Relaxed structures: Y6Al2O

Films of Y6Al2O with (111) faces were cut to different thicknesses. Each has the bulk's composition, and bare surfaces. Indices refer to the conventional cell of the ordered crystal (Fm-3m). The in-plane lattice was held at the bulk's, and all atoms relaxed.

The (111) surface of Y6Al2O (Fm-3m), 5.5 Å film, relaxed in r2SCAN:
9
Lattice="6.7636 0 0 -3.3818 5.8574 0 0 0 15.729" pbc="T T F"
Y 3.382 0.038 6.413
Y 1.724 2.91 6.413
Y 5.04 2.91 6.413
Al 0 0 6.814
O 3.382 1.952 7.864
Al 0 3.905 8.915
Y 1.724 0.995 9.316
Y 5.04 0.995 9.316
Y 3.382 3.867 9.316

The (111) surface of Y6Al2O (Fm-3m), 5.5 Å film, relaxed in PBEsol:
9
Lattice="6.6846 0 0 -3.3423 5.789 0 0 0 15.729" pbc="T T F"
Y 3.342 0.041 6.435
Y 1.706 2.874 6.435
Y 4.978 2.874 6.435
Al 0 0 6.833
O 3.342 1.93 7.864
Al 0 3.859 8.896
Y 1.706 0.985 9.294
Y 4.978 0.985 9.294
Y 3.342 3.819 9.294

The (111) surface of Y6Al2O (Fm-3m), 10.9 Å film, relaxed in r2SCAN:
18
Lattice="6.7636 0 0 -3.3818 5.8574 0 0 0 21.1869" pbc="T T F"
Y 3.382 0.031 6.367
Y 1.718 2.913 6.367
Y 5.046 2.913 6.367
Al 0 0 6.682
O 3.382 1.952 7.833
Al 0 3.905 9.105
Y 1.705 0.984 9.182
Y 5.058 0.984 9.182
Y 3.382 3.889 9.182
Y 0 1.969 12.005
Y -1.677 4.873 12.005
Y 1.677 4.873 12.005
Al 3.382 1.952 12.082
O 0 3.905 13.354
Al 0 0 14.505
Y -1.664 2.944 14.82
Y 1.664 2.944 14.82
Y 0 5.826 14.82

The (111) surface of Y6Al2O (Fm-3m), 10.9 Å film, relaxed in PBEsol:
18
Lattice="6.6846 0 0 -3.3423 5.789 0 0 0 21.1869" pbc="T T F"
Y 3.342 0.034 6.444
Y 1.701 2.877 6.444
Y 4.984 2.877 6.444
Al 0 0 6.716
O 3.342 1.93 7.855
Al 0 3.859 9.125
Y 1.686 0.974 9.209
Y 4.998 0.974 9.209
Y 3.342 3.842 9.209
Y 0 1.947 11.978
Y -1.656 4.815 11.978
Y 1.656 4.815 11.978
Al 3.342 1.93 12.062
O 0 3.859 13.332
Al 0 0 14.471
Y -1.641 2.912 14.742
Y 1.641 2.912 14.742
Y 0 5.755 14.742

The (111) surface of Y6Al2O (Fm-3m), 16.4 Å film, relaxed in r2SCAN:
27
Lattice="6.7636 0 0 -3.3818 5.8574 0 0 0 26.6449" pbc="T T F"
Y 3.382 0.032 6.338
Y 1.718 2.913 6.338
Y 5.045 2.913 6.338
Al 0 0 6.649
O 3.382 1.952 7.8
Al 0 3.905 9.1
Y 1.706 0.985 9.156
Y 5.058 0.985 9.156
Y 3.382 3.888 9.156
Y 0 1.974 11.965
Al 3.382 1.952 11.975
Y -1.672 4.87 11.965
Y 1.672 4.87 11.965
O 0 3.905 13.322
Al 0 0 14.67
Y -1.672 2.94 14.68
Y 1.672 2.94 14.68
Y 0 5.836 14.68
Y 1.676 0.968 17.489
Y 5.088 0.968 17.489
Al 0 3.905 17.545
Y 3.382 3.922 17.489
O 0 0 18.845
Al 3.382 1.952 19.996
Y 0 1.921 20.307
Y -1.718 4.897 20.307
Y 1.718 4.897 20.307

The (111) surface of Y6Al2O (Fm-3m), 16.4 Å film, relaxed in PBEsol:
27
Lattice="6.6846 0 0 -3.3423 5.789 0 0 0 26.6449" pbc="T T F"
Y 3.342 0.034 6.448
Y 1.7 2.878 6.448
Y 4.984 2.878 6.448
Al 0 0 6.719
O 3.342 1.93 7.856
Al 0 3.859 9.148
Y 1.688 0.974 9.216
Y 4.997 0.974 9.216
Y 3.342 3.84 9.216
Al 3.342 1.93 11.984
Y 0 1.95 11.981
Y -1.653 4.814 11.981
Y 1.653 4.814 11.981
O 0 3.859 13.322
Al 0 0 14.661
Y -1.653 2.905 14.664
Y 1.653 2.905 14.664
Y 0 5.768 14.664
Y 1.654 0.955 17.429
Y 5.03 0.955 17.429
Y 3.342 3.879 17.429
Al 0 3.859 17.497
O 0 0 18.789
Al 3.342 1.93 19.926
Y 0 1.896 20.197
Y -1.7 4.841 20.197
Y 1.7 4.841 20.197

The (111) surface of Y6Al2O (Fm-3m), 21.8 Å film, relaxed in r2SCAN:
36
Lattice="6.7636 0 0 -3.3818 5.8574 0 0 0 32.1028" pbc="T T F"
Y 3.382 0.032 6.304
Y 1.719 2.913 6.304
Y 5.045 2.913 6.304
Al 0 0 6.616
O 3.382 1.952 7.765
Y 1.706 0.985 9.123
Y 5.058 0.985 9.123
Al 0 3.905 9.067
Y 3.382 3.888 9.123
Y 0 1.975 11.932
Al 3.382 1.952 11.935
Y -1.672 4.87 11.932
Y 1.672 4.87 11.932
O 0 3.905 13.289
Al 0 0 14.66
Y -1.671 2.94 14.654
Y 1.671 2.94 14.654
Y 0 5.834 14.654
Y 1.671 0.965 17.449
Y 5.093 0.965 17.449
Al 0 3.905 17.442
Y 3.382 3.928 17.449
O 0 0 18.814
Y 0 1.93 20.171
Al 3.382 1.952 20.168
Y -1.71 4.892 20.171
Y 1.71 4.892 20.171
Al 0 0 23.036
Y 3.382 0.017 22.98
Y 1.706 2.92 22.98
Y 5.058 2.92 22.98
O 3.382 1.952 24.337
Al 0 3.905 25.487
Y 1.719 0.992 25.799
Y 5.045 0.992 25.799
Y 3.382 3.873 25.799

The (111) surface of Y6Al2O (Fm-3m), 21.8 Å film, relaxed in PBEsol:
36
Lattice="6.6846 0 0 -3.3423 5.789 0 0 0 32.1028" pbc="T T F"
Y 3.342 0.034 6.446
Y 1.701 2.877 6.446
Y 4.984 2.877 6.446
Al 0 0 6.716
O 3.342 1.93 7.854
Al 0 3.859 9.146
Y 1.687 0.974 9.214
Y 4.997 0.974 9.214
Y 3.342 3.841 9.214
Al 3.342 1.93 11.977
Y 0 1.951 11.98
Y -1.652 4.813 11.98
Y 1.652 4.813 11.98
O 0 3.859 13.322
Al 0 0 14.68
Y -1.652 2.906 14.671
Y 1.652 2.906 14.671
Y 0 5.767 14.671
Y 1.652 0.954 17.432
Y 5.033 0.954 17.432
Al 0 3.859 17.423
Y 3.342 3.882 17.432
O 0 0 18.781
Y 0 1.908 20.123
Al 3.342 1.93 20.125
Y -1.69 4.835 20.123
Y 1.69 4.835 20.123
Y 3.342 0.019 22.888
Y 1.687 2.885 22.888
Y 4.997 2.885 22.888
Al 0 0 22.957
O 3.342 1.93 24.249
Al 0 3.859 25.387
Y 1.701 0.982 25.657
Y 4.984 0.982 25.657
Y 3.342 3.825 25.657
